Relaxed structures: Cs4Fe2O5

One point defect at a time was put into Cs4Fe2O5: O vacancy (site 2 of 3); Cs vacancy (6-fold site). The perfect cell has 44 atoms. Its lattice was held, and the atoms relaxed.

A neutral O vacancy (site 2 of 3) in Cs4Fe2O5 (C2/c), 44-atom cell, spin-polarized, not the ground state, relaxed in r2SCAN:
43
Lattice="-5.2155 0 -7.3928 -3.7143 9.1021 -0.0007 9.6418 0 -7.3898" pbc="T T T"
Fe 2.821 2.892 -14.061
Cs 0.162 8.817 -12.962
O 2.762 2.721 -12.179
Cs 2.413 5.856 -11.945
Fe 4.531 2.865 -11.537
O -2.388 7.618 -11.32
O -2.262 4.536 -11.057
O 5.387 1.398 -10.908
Fe -1.732 6.226 -10.354
Cs 0.544 3.256 -10.24
O 0.174 6.33 -10.001
Cs 2.798 0.305 -9.261
Cs -4.664 8.458 -9.242
Cs 2.791 8.461 -9.228
O 5.347 6.346 -8.483
O -2.093 6.323 -8.444
Cs -2.376 3.263 -8.276
Cs 4.992 3.314 -8.207
Fe -0.181 6.223 -8.095
O 7.806 1.431 -7.71
O 0.213 1.476 -7.64
O 0.317 4.532 -7.373
O -7.027 4.628 -7.407
O -6.953 7.688 -7.159
O 0.478 7.615 -7.131
Fe 0.877 2.856 -6.663
Cs -4.351 5.856 -6.533
Cs 3.096 5.869 -6.513
O 2.789 2.759 -6.325
Cs -2.028 8.765 -5.576
Cs -2.01 0.618 -5.501
Cs 5.372 0.624 -5.539
O 0.54 2.718 -4.753
Cs 0.191 5.808 -4.527
Fe 2.447 2.859 -4.416
O -4.587 7.629 -3.978
O -4.396 4.583 -3.763
O 3.136 1.482 -3.451
Fe -3.92 6.246 -2.999
Cs -1.735 3.255 -2.823
O -2.019 6.417 -2.638
Cs 0.548 0.32 -1.95
Fe -2.384 6.287 -0.731

A neutral O vacancy (site 2 of 3) in Cs4Fe2O5 (C2/c), 44-atom cell, spin-polarized, not the ground state, relaxed in PBEsol:
43
Lattice="-5.1718 0 -7.3164 -3.6703 8.9946 -0.0098 9.5093 0 -7.2771" pbc="T T T"
Fe 2.74 2.852 -13.866
Cs 0.119 8.688 -12.799
O 2.721 2.68 -12.027
Cs 2.36 5.801 -11.788
Fe 4.43 2.844 -11.373
O -2.371 7.57 -11.225
O -2.263 4.482 -10.923
O 5.321 1.449 -10.752
Fe -1.73 6.18 -10.25
Cs 0.489 3.252 -10.094
O 0.184 6.291 -9.905
Cs -4.631 8.315 -9.152
Cs 2.706 0.293 -9.109
Cs 2.74 8.348 -9.094
O 5.223 6.251 -8.353
O -2.105 6.303 -8.339
Cs -2.37 3.273 -8.194
Cs 4.906 3.278 -8.086
Fe -0.19 6.177 -7.999
O 0.172 1.421 -7.565
O 7.759 1.462 -7.636
O -6.958 4.534 -7.325
O 0.282 4.477 -7.291
O -6.908 7.577 -7.032
O 0.482 7.568 -7.042
Fe 0.84 2.799 -6.588
Cs -4.316 5.801 -6.468
Cs 3.023 5.763 -6.419
O 2.754 2.686 -6.259
Cs -1.973 0.639 -5.457
Cs -2.01 8.661 -5.538
Cs 5.251 0.636 -5.43
O 0.49 2.647 -4.678
Cs 0.18 5.716 -4.489
Fe 2.401 2.804 -4.35
O -4.575 7.514 -3.96
O -4.302 4.478 -3.755
O 3.091 1.43 -3.383
Fe -3.885 6.163 -2.975
Cs -1.706 3.242 -2.788
O -1.988 6.342 -2.607
Cs 0.577 0.303 -1.971
Fe -2.377 6.207 -0.706

A neutral Cs vacancy (6-fold site) in Cs4Fe2O5 (C2/c), 44-atom cell, spin-polarized, not the ground state, relaxed in r2SCAN:
43
Lattice="-5.2155 0 -7.3928 -3.7143 9.1021 -0.0007 9.6418 0 -7.3898" pbc="T T T"
O 2.59 4.586 -14.557
Fe 3.118 2.918 -13.857
Cs 0.166 8.759 -12.684
O 2.925 2.853 -11.933
Fe 4.829 2.915 -11.734
Cs 2.644 6.059 -11.552
O -2.442 7.647 -11.466
O 5.474 1.57 -10.782
Fe -1.808 6.235 -10.537
Cs 0.458 3.267 -10.395
O 0.059 6.361 -10.076
Cs -4.736 8.47 -9.343
Cs 2.893 0.348 -9.17
O -2.258 6.23 -8.658
O 5.452 6.293 -8.477
Cs -2.514 3.144 -8.427
Cs 5.11 3.281 -8.177
Fe -0.38 6.176 -8.199
O 0.09 1.463 -7.709
O 0.177 4.5 -7.525
O 7.634 1.55 -7.384
O 0.147 7.501 -7.097
Cs 2.937 6.033 -6.89
O -7.02 7.643 -6.949
Fe 0.778 2.858 -6.802
O 2.693 2.775 -6.549
Cs -4.273 5.829 -6.547
O -4.599 2.776 -6.252
Cs 5.332 0.523 -5.746
Cs -2.094 8.83 -5.5
Cs -2.033 0.651 -5.42
O 0.527 2.763 -4.881
Fe 2.447 2.91 -4.629
Cs 0.145 5.783 -4.64
O 2.947 4.6 -3.968
O -4.288 7.511 -3.991
O 3.187 1.571 -3.668
O -4.128 4.529 -3.681
Fe -3.675 6.191 -2.945
Cs -1.556 3.235 -2.669
O -1.83 6.293 -2.417
Cs 0.106 0.157 -1.57
Fe -2.336 6.23 -0.54

A neutral Cs vacancy (6-fold site) in Cs4Fe2O5 (C2/c), 44-atom cell, spin-polarized, not the ground state, relaxed in PBEsol:
43
Lattice="-5.1718 0 -7.3164 -3.6703 8.9946 -0.0098 9.5093 0 -7.2771" pbc="T T T"
O 2.537 4.535 -14.392
Fe 3.045 2.866 -13.7
Cs 0.131 8.667 -12.513
O 2.833 2.782 -11.785
Fe 4.733 2.86 -11.574
Cs 2.582 5.979 -11.437
O -2.453 7.573 -11.354
O 5.365 1.523 -10.607
Fe -1.808 6.181 -10.421
Cs 0.424 3.246 -10.263
O 0.052 6.323 -9.962
Cs -4.693 8.345 -9.24
Cs 2.848 0.347 -9.033
O -2.262 6.176 -8.547
Cs -2.488 3.118 -8.333
O 5.352 6.246 -8.349
Cs 5.039 3.261 -8.07
Fe -0.388 6.118 -8.091
O 0.056 1.424 -7.626
O 0.169 4.444 -7.436
O 7.506 1.518 -7.311
O 0.136 7.426 -6.979
O -6.951 7.571 -6.861
Cs 2.882 5.95 -6.785
Fe 0.758 2.802 -6.722
O 2.668 2.692 -6.475
Cs -4.242 5.738 -6.467
O -4.547 2.706 -6.202
Cs 5.254 0.541 -5.668
Cs -2.031 0.662 -5.358
Cs -2.087 8.725 -5.416
O 0.506 2.705 -4.805
Fe 2.423 2.856 -4.561
Cs 0.149 5.696 -4.586
O -4.284 7.448 -3.97
O 2.924 4.549 -3.931
O -4.085 4.476 -3.655
O 3.162 1.537 -3.589
Fe -3.652 6.139 -2.931
Cs -1.563 3.209 -2.648
O -1.807 6.253 -2.417
Cs 0.08 0.156 -1.539
Fe -2.304 6.177 -0.543
